Relaxed structures: In3AlO6

In In3AlO6, one In atom in 12 (site 1 of 3) was replaced by Ge or Cd. All runs used one cell of 40 atoms, in which the atoms and the lattice relaxed.

Ge substituting for In (site 1 of 3) in In3AlO6 (R3), 1 in 12, relaxed in PBEsol (VASP):
{"group": "R3", "cell": {"a": 10.668, "c": 13.994}, "sites": [["Al", "3a", 0, 0, 0.3495], ["Al", "9b", 0.1651, 0.3368, 0.6832], ["Ge", "3a", 0, 0, 0.1444], ["In", "3a", 0, 0, 0.6431], ["In", "3a", 0, 0, 0.8596], ["In", "9b", 0.1657, 0.3339, 0.9723], ["In", "9b", 0.1658, 0.8324, 0.1904], ["In", "9b", 0.1668, 0.8324, 0.4679], ["O", "9b", 0.0035, 0.3162, 0.0803], ["O", "9b", 0.0041, 0.1359, 0.2494], ["O", "9b", 0.0051, 0.6423, 0.2604], ["O", "9b", 0.0227, 0.1959, 0.5902], ["O", "9b", 0.0263, 0.8535, 0.7513], ["O", "9b", 0.1664, 0.1632, 0.0868], ["O", "9b", 0.1675, 0.1467, 0.4132], ["O", "9b", 0.1714, 0.4747, 0.589]]}

Cd substituting for In (site 1 of 3) in In3AlO6 (R3), 1 in 12, spin-polarized, relaxed in PBEsol (VASP):
{"group": "R3", "cell": {"a": 10.68, "c": 14.107}, "sites": [["Al", "3a", 0, 0, 0.3485], ["Al", "9b", 0.0016, 0.5011, 0.3489], ["Cd", "3a", 0, 0, 0.1299], ["In", "3a", 0, 0, 0.6401], ["In", "3a", 0, 0, 0.8568], ["In", "9b", 0.0005, 0.5004, 0.1352], ["In", "9b", 0.001, 0.5017, 0.6418], ["In", "9b", 0.0028, 0.5008, 0.8567], ["O", "9b", 0.0064, 0.1447, 0.2607], ["O", "9b", 0.0074, 0.6436, 0.2555], ["O", "9b", 0.0194, 0.8539, 0.7483], ["O", "9b", 0.0215, 0.3531, 0.7494], ["O", "9b", 0.0225, 0.1965, 0.5902], ["O", "9b", 0.1382, 0.6672, 0.7478], ["O", "9b", 0.1648, 0.1451, 0.4163], ["O", "9b", 0.1733, 0.4768, 0.5907]]}
